Relaxed structures: GaAs

In GaAs, one Ga atom in 16 was replaced by Be, Zn or Cd. All runs used one cell of 32 atoms, in which the atoms and the lattice relaxed.

Be substituting for Ga in GaAs (F-43m), 1 in 16, relaxed in PBE (GPAW):
{"group": "I-43m", "cell": {"a": 11.455}, "sites": [["As", "8c", 0.1158, 0.1158, 0.8842], ["As", "24g", 0.1253, 0.374, 0.626], ["Be", "2a", 0, 0, 0], ["Ga", "6b", 0, 0, 0.5], ["Ga", "24g", 0.0023, 0.2467, 0.7533]]}

Zn substituting for Ga in GaAs (F-43m), 1 in 16, relaxed in PBE (GPAW):
{"group": "I-43m", "cell": {"a": 11.522}, "sites": [["As", "8c", 0.1235, 0.1235, 0.8765], ["As", "24g", 0.1246, 0.1246, 0.3742], ["Ga", "6b", 0, 0, 0.5], ["Ga", "24g", 0.0023, 0.2493, 0.7507], ["Zn", "2a", 0, 0, 0]]}
